Relaxed structures: Co2HfGa

Biaxial strain was applied to Co2HfGa in the (001) plane. Positive strain is tensile. The atoms and the rest of the lattice relaxed, so that the only stress is the imposed one.

Co2HfGa (P4/mmm), relaxed in PBEsol (our DFT code):
{"group": "P4/mmm", "cell": {"a": 4.03, "c": 3.256}, "sites": [["Co", "2f", 0, 0.5, 0], ["Ga", "1b", 0, 0, 0.5], ["Hf", "1d", 0.5, 0.5, 0.5]]}

Co2HfGa (P4/mmm), relaxed in r2SCAN-L (VASP):
{"group": "P4/mmm", "cell": {"a": 4.038, "c": 3.304}, "sites": [["Co", "2f", 0, 0.5, 0], ["Ga", "1b", 0, 0, 0.5], ["Hf", "1d", 0.5, 0.5, 0.5]]}

Co2HfGa (P4/mmm), -3% biaxial strain in the (001) plane, relaxed in r2SCAN (our DFT code):
{"group": "P4/mmm", "cell": {"a": 3.909, "c": 3.406}, "sites": [["Co", "2f", 0, 0.5, 0], ["Ga", "1b", 0, 0, 0.5], ["Hf", "1d", 0.5, 0.5, 0.5]]}

Co2HfGa (P4/mmm), -3% biaxial strain in the (001) plane, relaxed in PBEsol (our DFT code):
{"group": "P4/mmm", "cell": {"a": 3.909, "c": 3.383}, "sites": [["Co", "2f", 0, 0.5, 0], ["Ga", "1b", 0, 0, 0.5], ["Hf", "1d", 0.5, 0.5, 0.5]]}

Co2HfGa (P4/mmm), -3% biaxial strain in the (001) plane, relaxed in r2SCAN-L (VASP):
{"group": "P4/mmm", "cell": {"a": 3.916, "c": 3.417}, "sites": [["Co", "2f", 0, 0.5, 0], ["Ga", "1b", 0, 0, 0.5], ["Hf", "1d", 0.5, 0.5, 0.5]]}

Co2HfGa (P4/mmm), -3% biaxial strain in the (001) plane, relaxed in HSE06 (our DFT code):
{"group": "P4/mmm", "cell": {"a": 3.915, "c": 3.364}, "sites": [["Co", "2f", 0, 0.5, 0], ["Ga", "1b", 0, 0, 0.5], ["Hf", "1d", 0.5, 0.5, 0.5]]}

Co2HfGa (P4/mmm), -1.5% biaxial strain in the (001) plane, relaxed in r2SCAN (our DFT code):
{"group": "P4/mmm", "cell": {"a": 3.97, "c": 3.355}, "sites": [["Co", "2f", 0, 0.5, 0], ["Ga", "1b", 0, 0, 0.5], ["Hf", "1d", 0.5, 0.5, 0.5]]}

Co2HfGa (P4/mmm), -1.5% biaxial strain in the (001) plane, relaxed in PBEsol (our DFT code):
{"group": "P4/mmm", "cell": {"a": 3.969, "c": 3.326}, "sites": [["Co", "2f", 0, 0.5, 0], ["Ga", "1b", 0, 0, 0.5], ["Hf", "1d", 0.5, 0.5, 0.5]]}

Co2HfGa (P4/mmm), -1.5% biaxial strain in the (001) plane, relaxed in r2SCAN-L (VASP):
{"group": "P4/mmm", "cell": {"a": 3.977, "c": 3.366}, "sites": [["Co", "2f", 0, 0.5, 0], ["Ga", "1b", 0, 0, 0.5], ["Hf", "1d", 0.5, 0.5, 0.5]]}

Co2HfGa (P4/mmm), -1.5% biaxial strain in the (001) plane, relaxed in HSE06 (our DFT code):
{"group": "P4/mmm", "cell": {"a": 3.975, "c": 3.324}, "sites": [["Co", "2f", 0, 0.5, 0], ["Ga", "1b", 0, 0, 0.5], ["Hf", "1d", 0.5, 0.5, 0.5]]}

Co2HfGa (P4/mmm), +1.5% biaxial strain in the (001) plane, relaxed in r2SCAN (our DFT code):
{"group": "P4/mmm", "cell": {"a": 4.091, "c": 3.227}, "sites": [["Co", "2f", 0, 0.5, 0], ["Ga", "1b", 0, 0, 0.5], ["Hf", "1d", 0.5, 0.5, 0.5]]}

Co2HfGa (P4/mmm), +1.5% biaxial strain in the (001) plane, relaxed in PBEsol (our DFT code):
{"group": "P4/mmm", "cell": {"a": 4.09, "c": 3.185}, "sites": [["Co", "2f", 0, 0.5, 0], ["Ga", "1b", 0, 0, 0.5], ["Hf", "1d", 0.5, 0.5, 0.5]]}

Co2HfGa (P4/mmm), +1.5% biaxial strain in the (001) plane, relaxed in r2SCAN-L (VASP):
{"group": "P4/mmm", "cell": {"a": 4.098, "c": 3.231}, "sites": [["Co", "2f", 0, 0.5, 0], ["Ga", "1b", 0, 0, 0.5], ["Hf", "1d", 0.5, 0.5, 0.5]]}

Co2HfGa (P4/mmm), +1.5% biaxial strain in the (001) plane, relaxed in HSE06 (our DFT code):
{"group": "P4/mmm", "cell": {"a": 4.096, "c": 3.247}, "sites": [["Co", "2f", 0, 0.5, 0], ["Ga", "1b", 0, 0, 0.5], ["Hf", "1d", 0.5, 0.5, 0.5]]}

Co2HfGa (P4/mmm), +3% biaxial strain in the (001) plane, spin-polarized, relaxed in r2SCAN (our DFT code):
{"group": "P4/mmm", "cell": {"a": 4.151, "c": 3.134}, "sites": [["Co", "2f", 0, 0.5, 0], ["Ga", "1b", 0, 0, 0.5], ["Hf", "1d", 0.5, 0.5, 0.5]]}

Co2HfGa (P4/mmm), +3% biaxial strain in the (001) plane, spin-polarized, relaxed in PBEsol (our DFT code):
{"group": "P4/mmm", "cell": {"a": 4.15, "c": 3.103}, "sites": [["Co", "2f", 0, 0.5, 0], ["Ga", "1b", 0, 0, 0.5], ["Hf", "1d", 0.5, 0.5, 0.5]]}

Co2HfGa (P4/mmm), +3% biaxial strain in the (001) plane, spin-polarized, relaxed in HSE06 (our DFT code):
{"group": "P4/mmm", "cell": {"a": 4.157, "c": 3.171}, "sites": [["Co", "2f", 0, 0.5, 0], ["Ga", "1b", 0, 0, 0.5], ["Hf", "1d", 0.5, 0.5, 0.5]]}

Co2HfGa (P4/mmm), +3% biaxial strain in the (001) plane, other dimensions held, relaxed in r2SCAN (our DFT code):
{"group": "P4/mmm", "cell": {"a": 4.151, "c": 3.297}, "sites": [["Co", "2f", 0, 0.5, 0], ["Ga", "1b", 0, 0, 0.5], ["Hf", "1d", 0.5, 0.5, 0.5]]}

Co2HfGa (P4/mmm), +3% biaxial strain in the (001) plane, other dimensions held, relaxed in PBEsol (our DFT code):
{"group": "P4/mmm", "cell": {"a": 4.15, "c": 3.256}, "sites": [["Co", "2f", 0, 0.5, 0], ["Ga", "1b", 0, 0, 0.5], ["Hf", "1d", 0.5, 0.5, 0.5]]}

Co2HfGa (P4/mmm), +3% biaxial strain in the (001) plane, other dimensions held, relaxed in r2SCAN-L (VASP):
{"group": "P4/mmm", "cell": {"a": 4.159, "c": 3.304}, "sites": [["Co", "2f", 0, 0.5, 0], ["Ga", "1b", 0, 0, 0.5], ["Hf", "1d", 0.5, 0.5, 0.5]]}

Co2HfGa (P4/mmm), +3% biaxial strain in the (001) plane, other dimensions held, relaxed in HSE06 (our DFT code):
{"group": "P4/mmm", "cell": {"a": 4.157, "c": 3.286}, "sites": [["Co", "2f", 0, 0.5, 0], ["Ga", "1b", 0, 0, 0.5], ["Hf", "1d", 0.5, 0.5, 0.5]]}
